Relaxed structures: K2AgVSe4

In K2AgVSe4, every Se atom was replaced by S or Te. Each began in the structure of K2AgVSe4, and the atoms and the lattice relaxed within its symmetry.

K2AgVSe4 (Fddd), relaxed in PBEsol (GPAW):
{"group": "Fddd", "origin": 2, "cell": {"a": 5.871, "b": 13.141, "c": 22.821}, "sites": [["Ag", "8a", 0.125, 0.125, 0.125], ["K", "16g", 0.125, 0.125, 0.4424], ["Se", "32h", 0.0867, 0.27, 0.9349], ["V", "8b", 0.125, 0.125, 0.625]]}

K2AgVS4 (Fddd), relaxed in PBEsol (GPAW):
{"group": "Fddd", "origin": 2, "cell": {"a": 5.684, "b": 12.806, "c": 22.0}, "sites": [["Ag", "8a", 0.125, 0.125, 0.125], ["K", "16g", 0.125, 0.125, 0.4437], ["S", "32h", 0.082, 0.2731, 0.9331], ["V", "8b", 0.125, 0.125, 0.625]]}

K2AgVS4 (Fddd), held on the lattice of K2AgVSe4, relaxed in PBEsol (GPAW):
{"group": "Fddd", "origin": 2, "cell": {"a": 5.87, "b": 13.14, "c": 22.819}, "sites": [["Ag", "8a", 0.125, 0.125, 0.125], ["K", "16g", 0.125, 0.125, 0.4452], ["S", "32h", 0.0795, 0.2763, 0.9306], ["V", "8b", 0.125, 0.125, 0.625]]}
